Relaxed structures: Pd12AuIn3

One point defect at a time was put into Pd12AuIn3: Pd vacancy (site 3 of 5); Pd vacancy (site 5 of 5); In vacancy (site 1 of 2). The perfect cell has 32 atoms. Its lattice was held, and the atoms relaxed.

A neutral Pd vacancy (site 3 of 5) in Pd12AuIn3 (P4/mmm), 32-atom cell, relaxed in r2SCAN:
{"group": "I4mm", "cell": {"a": 5.667, "c": 31.588}, "sites": [["Au", "4b", 0, 0.5, 0.0011], ["In", "4b", 0, 0.5, 0.1244], ["In", "4b", 0, 0.5, 0.2494], ["In", "4b", 0, 0.5, 0.3757], ["Pd", "2a", 0, 0, 0.0005], ["Pd", "2a", 0, 0, 0.2488], ["Pd", "2a", 0, 0, 0.3755], ["Pd", "2a", 0, 0, 0.5013], ["Pd", "2a", 0, 0, 0.6236], ["Pd", "2a", 0, 0, 0.7491], ["Pd", "2a", 0, 0, 0.8761], ["Pd", "8c", 0.2458, 0.2458, 0.0638], ["Pd", "8c", 0.2482, 0.2482, 0.1853], ["Pd", "8c", 0.249, 0.249, 0.4384], ["Pd", "8c", 0.2497, 0.2497, 0.8125]]}

A neutral Pd vacancy (site 3 of 5) in Pd12AuIn3 (P4/mmm), 32-atom cell, relaxed in PBEsol:
{"group": "I4mm", "cell": {"a": 5.621, "c": 31.382}, "sites": [["Au", "4b", 0, 0.5, 0.001], ["In", "4b", 0, 0.5, 0.1243], ["In", "4b", 0, 0.5, 0.2494], ["In", "4b", 0, 0.5, 0.3757], ["Pd", "2a", 0, 0, 0.0005], ["Pd", "2a", 0, 0, 0.2489], ["Pd", "2a", 0, 0, 0.3758], ["Pd", "2a", 0, 0, 0.501], ["Pd", "2a", 0, 0, 0.6234], ["Pd", "2a", 0, 0, 0.7493], ["Pd", "2a", 0, 0, 0.8763], ["Pd", "8c", 0.2464, 0.2464, 0.0632], ["Pd", "8c", 0.2485, 0.2485, 0.1855], ["Pd", "8c", 0.2492, 0.2492, 0.4387], ["Pd", "8c", 0.2498, 0.2498, 0.8127]]}

A neutral Pd vacancy (site 5 of 5) in Pd12AuIn3 (P4/mmm), 32-atom cell, relaxed in r2SCAN:
31
Lattice="-4.007 4.007 0 -4.007 -4.007 0 4.007 0 15.7942" pbc="T T T"
Au -2.001 -2.004 0.016
Pd -4.007 0.004 0.016
Pd 0 -0.004 0.016
Au -2.006 2.004 0.016
Pd -4.007 -2.004 1.98
Pd -6.011 0 2.002
Pd -2.004 0 2.002
Pd -4.007 2.004 2.004
In -2.028 -2.004 3.976
Pd -4.007 -0.042 3.965
Pd 0 0.042 3.965
In -1.979 2.004 3.976
Pd -6.011 0 5.908
Pd -2.004 0 5.908
Pd -4.007 2.004 5.906
In -2.038 -2.004 7.853
Pd -4.007 -0.027 7.856
Pd 0 0.027 7.856
In -1.969 2.004 7.853
Pd -2.003 0 9.848
Pd 2.004 0 9.848
Pd 0 -2.004 9.852
Pd 0 2.004 9.865
In -2 -2.004 11.848
In -2.007 2.004 11.848
Pd -4.007 0.004 11.853
Pd 0 -0.004 11.853
Pd 0 -2.004 13.84
Pd -2.004 0 13.831
Pd 2.004 0 13.831
Pd 0 2.004 13.824

A neutral Pd vacancy (site 5 of 5) in Pd12AuIn3 (P4/mmm), 32-atom cell, relaxed in PBEsol:
31
Lattice="-3.9745 3.9745 0 -3.9745 -3.9745 0 3.9745 0 15.6908" pbc="T T T"
Au -1.985 -1.987 0.015
Pd -3.975 0.004 0.014
Pd 0 -0.004 0.014
Au -1.99 1.987 0.015
Pd -3.975 -1.987 1.957
Pd -5.962 0 1.975
Pd -1.987 0 1.975
Pd -3.975 1.987 1.973
Pd -3.975 -0.026 3.925
Pd 0 0.026 3.925
In -2.021 -1.987 3.952
In -1.954 1.987 3.952
Pd -5.962 0 5.867
Pd -1.987 0 5.867
Pd -3.975 1.987 5.865
In -2.03 -1.987 7.797
Pd -3.975 -0.012 7.811
Pd 0 0.012 7.811
In -1.945 1.987 7.797
Pd 0 -1.987 9.796
Pd -1.987 0 9.788
Pd 1.987 0 9.788
Pd 0 1.987 9.801
In -1.984 -1.987 11.773
Pd -3.975 0.003 11.785
Pd 0 -0.003 11.785
In -1.99 1.987 11.773
Pd 0 1.987 13.746
Pd 0 -1.987 13.761
Pd -1.987 0 13.752
Pd 1.987 0 13.752

A neutral In vacancy (site 1 of 2) in Pd12AuIn3 (P4/mmm), 32-atom cell, relaxed in r2SCAN:
{"group": "I4/mmm", "cell": {"a": 5.667, "c": 31.588}, "sites": [["Au", "4e", 0, 0, 0.2501], ["In", "2a", 0, 0, 0], ["In", "4e", 0, 0, 0.1231], ["In", "4e", 0, 0, 0.3761], ["Pd", "4c", 0, 0.5, 0], ["Pd", "4d", 0, 0.5, 0.25], ["Pd", "8g", 0, 0.5, 0.124], ["Pd", "16m", 0.2478, 0.2478, 0.4392], ["Pd", "16m", 0.2497, 0.2497, 0.1869]]}

A neutral In vacancy (site 1 of 2) in Pd12AuIn3 (P4/mmm), 32-atom cell, relaxed in PBEsol:
{"group": "I4/mmm", "cell": {"a": 5.621, "c": 31.382}, "sites": [["Au", "4e", 0, 0, 0.2501], ["In", "2a", 0, 0, 0], ["In", "4e", 0, 0, 0.1232], ["In", "4e", 0, 0, 0.376], ["Pd", "4c", 0, 0.5, 0], ["Pd", "4d", 0, 0.5, 0.25], ["Pd", "8g", 0, 0.5, 0.1242], ["Pd", "16m", 0.2474, 0.2474, 0.4393], ["Pd", "16m", 0.2497, 0.2497, 0.1873]]}
